Relaxed structures: Sr2RuCuZn6

In Sr2RuCuZn6, a fraction x of the Sr atoms was replaced by Ca. Every composition used one cell of 10 atoms with 2 of these sites, and the atoms and the lattice relaxed.

SrCaRuCuZn6 (Cm), relaxed in PBEsol:
{"group": "Cm", "cell": {"a": 10.904, "b": 6.326, "c": 6.751, "beta": 122.33}, "sites": [["Ca", "2a", 0.2953, 0, 0.886], ["Cu", "2a", 0.4968, 0, 0.4899], ["Ru", "2a", 0.4994, 0.5, 0.9974], ["Sr", "2a", 0.2073, 0.5, 0.1236], ["Zn", "2a", 0.2478, 0.5, 0.6715], ["Zn", "2a", 0.2502, 0, 0.3298], ["Zn", "4b", 0.0395, 0.2095, 0.3303], ["Zn", "4b", 0.4621, 0.2863, 0.6705]]}

Ca2RuCuZn6 (C2/m), unstable to distortion according to a learned potential, relaxed in PBEsol:
{"group": "C2/m", "cell": {"a": 10.755, "b": 6.228, "c": 6.779, "beta": 121.76}, "sites": [["Ca", "4i", 0.2046, 0.5, 0.1143], ["Cu", "2d", 0, 0.5, 0.5], ["Ru", "2a", 0, 0, 0], ["Zn", "4i", 0.2492, 0.5, 0.6738], ["Zn", "8j", 0.0379, 0.2127, 0.327]]}
